Relaxed structures: GaAl4BP6

In GaAl4BP6, every P atom was replaced by N or As. Each began in the structure of GaAl4BP6, and the atoms and the lattice relaxed within its symmetry.

GaAl4BP6 (Cm), relaxed in rMS-RPBEl (VASP):
{"group": "Cm", "cell": {"a": 19.727, "b": 3.763, "c": 6.222, "beta": 90.11}, "sites": [["Al", "2a", 0.0607, 0.5, 0.0053], ["Al", "2a", 0.2176, 0, 0.0003], ["Al", "2a", 0.3897, 0.5, 0.9953], ["Al", "2a", 0.4492, 0, 0.4996], ["B", "2a", 0.1133, 0, 0.5], ["Ga", "2a", 0.2708, 0.5, 0.4954], ["P", "2a", 0.0677, 0.5, 0.6126], ["P", "2a", 0.1112, 0, 0.1721], ["P", "2a", 0.2081, 0, 0.6157], ["P", "2a", 0.2774, 0.5, 0.1166], ["P", "2a", 0.3868, 0.5, 0.6176], ["P", "2a", 0.4475, 0, 0.1194]]}

GaAl4BN6 (Cm), unstable to distortion according to a learned potential, relaxed in r2SCAN (our DFT code):
{"group": "Cm", "cell": {"a": 15.83, "b": 3.042, "c": 4.873, "beta": 90.38}, "sites": [["Al", "2a", 0.0499, 0.5, 0.4971], ["Al", "2a", 0.1104, 0, 0.9992], ["Al", "2a", 0.2827, 0.5, 0.9984], ["Al", "2a", 0.4411, 0, 0.9861], ["B", "2a", 0.385, 0.5, 0.5061], ["Ga", "2a", 0.2276, 0, 0.5017], ["N", "2a", 0.0538, 0.5, 0.8818], ["N", "2a", 0.1097, 0, 0.3829], ["N", "2a", 0.2234, 0, 0.8977], ["N", "2a", 0.2939, 0.5, 0.3844], ["N", "2a", 0.3889, 0.5, 0.8307], ["N", "2a", 0.4337, 0, 0.3841]]}

GaAl4BN6 (Cm), unstable to distortion according to a learned potential, relaxed in PBEsol (our DFT code):
{"group": "Cm", "cell": {"a": 15.858, "b": 3.04, "c": 4.878, "beta": 90.3}, "sites": [["Al", "2a", 0.0592, 0.5, 0.0132], ["Al", "2a", 0.2172, 0, 0.0019], ["Al", "2a", 0.3896, 0.5, 0.0008], ["Al", "2a", 0.4503, 0, 0.5029], ["B", "2a", 0.1147, 0, 0.4946], ["Ga", "2a", 0.2722, 0.5, 0.4986], ["N", "2a", 0.067, 0.5, 0.6144], ["N", "2a", 0.1111, 0, 0.1711], ["N", "2a", 0.2057, 0, 0.6154], ["N", "2a", 0.2767, 0.5, 0.1029], ["N", "2a", 0.39, 0.5, 0.6165], ["N", "2a", 0.4465, 0, 0.1176]]}

GaAl4BN6 (Cm), unstable to distortion according to a learned potential, relaxed in rMS-RPBEl (VASP):
{"group": "Cm", "cell": {"a": 15.938, "b": 3.059, "c": 4.905, "beta": 90.33}, "sites": [["Al", "2a", 0.059, 0.5, 0.0131], ["Al", "2a", 0.2174, 0, 0.0026], ["Al", "2a", 0.3896, 0.5, 0.0007], ["Al", "2a", 0.4501, 0, 0.5025], ["B", "2a", 0.1147, 0, 0.4939], ["Ga", "2a", 0.2722, 0.5, 0.4995], ["N", "2a", 0.0665, 0.5, 0.6145], ["N", "2a", 0.1111, 0, 0.1694], ["N", "2a", 0.206, 0, 0.6161], ["N", "2a", 0.2768, 0.5, 0.1035], ["N", "2a", 0.3901, 0.5, 0.6168], ["N", "2a", 0.4464, 0, 0.1175]]}

GaAl4BAs6 (Cm), relaxed in r2SCAN (our DFT code):
{"group": "Cm", "cell": {"a": 20.366, "b": 3.893, "c": 6.436, "beta": 90.08}, "sites": [["Al", "2a", 0.0601, 0.5, 0.006], ["Al", "2a", 0.218, 0, 0.0008], ["Al", "2a", 0.3898, 0.5, 0.9949], ["Al", "2a", 0.4486, 0, 0.4989], ["As", "2a", 0.0667, 0.5, 0.6145], ["As", "2a", 0.1111, 0, 0.1691], ["As", "2a", 0.2095, 0, 0.617], ["As", "2a", 0.2776, 0.5, 0.116], ["As", "2a", 0.3869, 0.5, 0.6181], ["As", "2a", 0.4469, 0, 0.1201], ["B", "2a", 0.1132, 0, 0.5008], ["Ga", "2a", 0.2715, 0.5, 0.4937]]}

GaAl4BAs6 (Cm), relaxed in PBEsol (our DFT code):
{"group": "Cm", "cell": {"a": 20.344, "b": 3.881, "c": 6.422, "beta": 90.04}, "sites": [["Al", "2a", 0.0607, 0.5, 0.0049], ["Al", "2a", 0.2176, 0, 0.001], ["Al", "2a", 0.39, 0.5, 0.9946], ["Al", "2a", 0.4489, 0, 0.4996], ["As", "2a", 0.0674, 0.5, 0.6132], ["As", "2a", 0.111, 0, 0.1718], ["As", "2a", 0.2088, 0, 0.6169], ["As", "2a", 0.2778, 0.5, 0.1159], ["As", "2a", 0.3864, 0.5, 0.6171], ["As", "2a", 0.4475, 0, 0.1197], ["B", "2a", 0.1128, 0, 0.5015], ["Ga", "2a", 0.271, 0.5, 0.4938]]}

GaAl4BAs6 (Cm), relaxed in rMS-RPBEl (VASP):
{"group": "Cm", "cell": {"a": 20.548, "b": 3.923, "c": 6.475, "beta": 90.08}, "sites": [["Al", "2a", 0.061, 0.5, 0.0054], ["Al", "2a", 0.2185, 0, 0.002], ["Al", "2a", 0.3905, 0.5, 0.9946], ["Al", "2a", 0.4484, 0, 0.4992], ["As", "2a", 0.0667, 0.5, 0.6133], ["As", "2a", 0.1116, 0, 0.1697], ["As", "2a", 0.2084, 0, 0.6179], ["As", "2a", 0.2783, 0.5, 0.1163], ["As", "2a", 0.3862, 0.5, 0.617], ["As", "2a", 0.4479, 0, 0.1192], ["B", "2a", 0.1127, 0, 0.5007], ["Ga", "2a", 0.2699, 0.5, 0.4948]]}

GaAl4BAs6 (Cm), held on the lattice of GaAl4BP6, relaxed in r2SCAN (our DFT code):
{"group": "Cm", "cell": {"a": 19.616, "b": 3.742, "c": 6.193, "beta": 90.1}, "sites": [["Al", "2a", 0.0611, 0.5, 0.0016], ["Al", "2a", 0.2179, 0, 0.0003], ["Al", "2a", 0.3905, 0.5, 0.9947], ["Al", "2a", 0.4489, 0, 0.5009], ["As", "2a", 0.0667, 0.5, 0.6134], ["As", "2a", 0.111, 0, 0.1706], ["As", "2a", 0.2088, 0, 0.6178], ["As", "2a", 0.2784, 0.5, 0.1162], ["As", "2a", 0.386, 0.5, 0.617], ["As", "2a", 0.4482, 0, 0.1207], ["B", "2a", 0.1115, 0, 0.5025], ["Ga", "2a", 0.2711, 0.5, 0.4944]]}

GaAl4BAs6 (Cm), held on the lattice of GaAl4BP6, relaxed in PBEsol (our DFT code):
{"group": "Cm", "cell": {"a": 19.58, "b": 3.726, "c": 6.175, "beta": 90.06}, "sites": [["Al", "2a", 0.0625, 0.5, 0.9996], ["Al", "2a", 0.2181, 0, 0.0009], ["Al", "2a", 0.3916, 0.5, 0.9942], ["Al", "2a", 0.4486, 0, 0.5025], ["As", "2a", 0.0667, 0.5, 0.6117], ["As", "2a", 0.1113, 0, 0.1731], ["As", "2a", 0.2074, 0, 0.6182], ["As", "2a", 0.2794, 0.5, 0.1157], ["As", "2a", 0.3846, 0.5, 0.6159], ["As", "2a", 0.4496, 0, 0.1211], ["B", "2a", 0.1106, 0, 0.5032], ["Ga", "2a", 0.2697, 0.5, 0.4938]]}

GaAl4BAs6 (Cm), held on the lattice of GaAl4BP6, relaxed in rMS-RPBEl (VASP):
{"group": "Cm", "cell": {"a": 19.725, "b": 3.763, "c": 6.222, "beta": 90.1}, "sites": [["Al", "2a", 0.0618, 0.5, 0.0003], ["Al", "2a", 0.2181, 0, 0.001], ["Al", "2a", 0.3907, 0.5, 0.9948], ["Al", "2a", 0.4488, 0, 0.5008], ["As", "2a", 0.0669, 0.5, 0.6119], ["As", "2a", 0.1111, 0, 0.1713], ["As", "2a", 0.2082, 0, 0.618], ["As", "2a", 0.2787, 0.5, 0.1177], ["As", "2a", 0.3855, 0.5, 0.6162], ["As", "2a", 0.4489, 0, 0.1196], ["B", "2a", 0.1111, 0, 0.5024], ["Ga", "2a", 0.2704, 0.5, 0.4961]]}
